Relaxed structures: ThBiSe

Films of ThBiSe were cut with (001), (100) or (101) faces. Each has the bulk's composition, and bare surfaces. Indices refer to the conventional cell of the ordered crystal (P4/nmm). The in-plane lattice was held at the bulk's, and all atoms relaxed.

ThBiSe (P4/nmm), relaxed in r2SCAN:
{"group": "P4/nmm", "origin": 2, "cell": {"a": 4.388, "c": 8.839}, "sites": [["Bi", "2a", 0.25, 0.75, 0], ["Se", "2c", 0.25, 0.25, 0.3676], ["Th", "2c", 0.25, 0.25, 0.7069]]}

The (001) surface of ThBiSe (P4/nmm), 8.7 Å film, relaxed in r2SCAN:
6
Lattice="4.3884 0 0 0 4.3884 0 0 0 19.3248" pbc="T T F"
Se 2.194 0 6.34
Th 0 2.194 7.146
Bi 0 0 9.662
Bi 2.194 2.194 9.662
Th 2.194 0 12.179
Se 0 2.194 12.984

The (001) surface of ThBiSe (P4/nmm), 8.7 Å film, relaxed in PBEsol:
6
Lattice="4.3235 0 0 0 4.3235 0 0 0 19.3248" pbc="T T F"
Se 2.162 0 6.418
Th 0 2.162 7.139
Bi 0 0 9.662
Bi 2.162 2.162 9.662
Th 2.162 0 12.186
Se 0 2.162 12.907

The (100) surface of ThBiSe (P4/nmm), 10.8 Å film, relaxed in r2SCAN:
15
Lattice="4.3884 0 0 0 8.8379 0 0 0 21.6256" pbc="T T F"
Bi 2.194 8.482 5.907
Se 0 3.337 6.688
Th 0 6.212 6.878
Bi 0 0.097 8.439
Th 2.194 2.621 8.582
Se 2.194 5.614 8.825
Bi 2.194 0.083 10.813
Se 0 3.287 10.813
Th 0 6.312 10.813
Se 2.194 5.614 12.801
Th 2.194 2.621 13.044
Bi 0 0.097 13.187
Th 0 6.212 14.747
Se 0 3.337 14.938
Bi 2.194 8.482 15.718

The (100) surface of ThBiSe (P4/nmm), 10.8 Å film, relaxed in PBEsol:
15
Lattice="4.3235 0 0 0 8.7169 0 0 0 21.6256" pbc="T T F"
Bi 2.162 8.47 6.06
Se 0 3.244 6.711
Th 0 6.073 6.936
Bi 0 0.079 8.474
Th 2.162 2.617 8.636
Se 2.162 5.57 8.844
Bi 2.162 0.065 10.813
Se 0 3.197 10.813
Th 0 6.187 10.813
Se 2.162 5.57 12.781
Th 2.162 2.617 12.99
Bi 0 0.079 13.152
Th 0 6.073 14.689
Se 0 3.244 14.914
Bi 2.162 8.47 15.565

The (101) surface of ThBiSe (P4/nmm), 11.6 Å film, relaxed in r2SCAN:
18
Lattice="9.8674 0 0 0 4.3884 0 0 0 23.7408" pbc="T T F"
Bi 8.913 2.194 6.528
Se 2.851 2.194 6.729
Th 1.303 0 8.073
Th 5.367 2.194 8.161
Bi 7.932 0 8.573
Se 3.943 0 9.635
Se 0.954 2.194 10.339
Bi 7.065 2.194 10.826
Th 3.669 2.194 11.751
Th 9.31 0 11.99
Bi 5.914 0 12.915
Se 2.157 0 13.401
Se 9.036 2.194 14.106
Bi 5.047 2.194 15.168
Th 7.612 0 15.579
Th 1.809 2.194 15.667
Se 0.26 0 17.012
Bi 4.066 0 17.213

The (101) surface of ThBiSe (P4/nmm), 11.6 Å film, relaxed in PBEsol:
18
Lattice="9.7302 0 0 0 4.3235 0 0 0 23.7408" pbc="T T F"
Bi 8.818 2.162 6.617
Se 2.802 2.162 6.767
Th 1.321 0 8.163
Th 5.293 2.162 8.175
Bi 7.824 0 8.64
Se 3.927 0 9.672
Se 0.914 2.162 10.343
Bi 6.953 2.162 10.853
Th 3.583 2.162 11.756
Th 9.216 0 11.985
Bi 5.846 0 12.888
Se 2.154 0 13.398
Se 8.872 2.162 14.069
Bi 4.975 2.162 15.101
Th 7.506 0 15.565
Th 1.747 2.162 15.578
Se 0.266 0 16.974
Bi 3.98 0 17.124
